Monoclinic Rb2Ag4Mn2O5 from first principles

The starting structure is that of K2Na4Co2O5 (P21/c), with Co replaced by Mn, K replaced by Rb, and Na replaced by Ag.

Method
VASP relaxed the atoms and the lattice in PBE+U, with PBE PAW potentials (O, Mn_pv, Rb_sv, Ag), a 520 eV cutoff, Gaussian smearing of 0.05 eV, U = 3.9 eV on Mn d and 4×4×3 k-points along the computed cell's own vectors. r2SCAN was run once at that geometry, with no U, from the same starting spins. The spins are collinear and spin–orbit coupling is left out, so no moment has an orbital part. An atom's moment is the part within a sphere round it, so the atoms' moments needn't add up to the cell's. In a test, such moments on V to Ni lay typically 0.2 to 0.4 μB from measured ordered moments. In a test, a search of spin orders like the one below ended with antiparallel spins for three in four known antiferromagnets, and with parallel ones for seven in eight ferromagnets.

Computing times, on virtual CPUs of a shared Intel Xeon server
Method | k-points | Work | Runs | Total CPU time
PBE+U (VASP) | 4×4×3 | 1 cell of 26 atoms, relaxed | 6 | 7.6 h
r2SCAN (VASP) | 4×4×3 | 1 cell of 26 atoms, fixed geometry | 1 | 2.7 h
A total includes any relaxation, mostly from another method's geometry, and further runs for band edges, spin states, other properties or references, whose cells and meshes can differ.

The atoms moved far, or the cell changed much in shape, as it relaxed. So its bonds may not be those of the starting structure. The PBE+U formation energy is against the pure elements, each relaxed by the same method but with no U on Mn. It includes the fitted corrections of Wang et al. (2021) that the Materials Project uses: −0.687 eV for each O and −1.668 eV for each Mn. In a test on known compounds, such values lay typically 0.05 eV per atom from measured enthalpies, and over 0.18 in one case of ten. It doesn't show whether the crystal is stable against other compounds.

Structure
The crystal is monoclinic (P21/c). Its 26-atom cell in JSON:
{"lattice_angstrom": [[8.2199, 0.0, 0.0744], [0.0, 6.174, 0.0], [-8.0729, 0.0, 8.9774]], "species": ["O", "O", "O", "O", "O", "O", "O", "O", "O", "O", "Mn", "Mn", "Mn", "Mn", "Rb", "Rb", "Rb", "Rb", "Ag", "Ag", "Ag", "Ag", "Ag", "Ag", "Ag", "Ag"], "fractional": [[0.628, 0.1755, 0.4107], [0.9463, 0.9974, 0.2582], [0.628, 0.3245, 0.9107], [0.9463, 0.5026, 0.7582], [0.372, 0.8245, 0.5893], [0.0537, 0.0026, 0.7418], [0.372, 0.6755, 0.0893], [0.0537, 0.4974, 0.2418], [0.0, 0.5, 0.5], [0.0, 0.0, 0.0], [0.9185, 0.2889, 0.6121], [0.0815, 0.7111, 0.3879], [0.9185, 0.2111, 0.1121], [0.0815, 0.7889, 0.8879], [0.6511, 0.7673, 0.5243], [0.6511, 0.7327, 0.0243], [0.3489, 0.2327, 0.4757], [0.3489, 0.2673, 0.9757], [0.3272, 0.4365, 0.7057], [0.3272, 0.0635, 0.2057], [0.6728, 0.5635, 0.2943], [0.6728, 0.9365, 0.7943], [0.7946, 0.0862, 0.3377], [0.7946, 0.4138, 0.8377], [0.2054, 0.9138, 0.6623], [0.2054, 0.5862, 0.1623]]}

Spin moments in μB, in the same order of atoms:
PBE+U: 0.01 0.00 0.01 0.00 −0.01 0.00 −0.01 0.00 0.00 0.00 4.52 −4.52 4.52 −4.52 0.00 0.00 0.00 0.00 0.02 0.02 −0.02 −0.02 0.00 0.00 0.00 0.00
r2SCAN: 0.03 0.00 0.03 0.00 −0.03 0.00 −0.03 0.00 0.00 0.00 4.38 −4.38 4.38 −4.38 0.00 0.00 0.00 0.00 0.02 0.02 −0.02 −0.02 0.00 0.00 0.00 0.00

Results
Property | Method and value
Net spin moment of the 26-atom cell | PBE+U gives 0.00 μB, r2SCAN gives 0.00 μB
Formation energy | PBE+U gives −1.031 eV/atom
Volume | PBE+U gives 17.67 Å³ per atom

In PBE+U the state given has antiparallel spins that cancel, and a gap at the computed k-points. Its spins started with sizes of 5 μB on Mn. The crystal was first relaxed from a start with parallel spins, and two other patterns of signs were then tried at that geometry. The lower lay 13 meV per atom of Mn below the first state, so it was relaxed in its turn and is the one given. The first had parallel spins, with a net moment of 20.00 μB for this cell. An order that wasn't tried may lie lower. The relaxation kept the symmetry of the atoms and their starting spins. Any distortions of under 0.02 Å were then averaged out.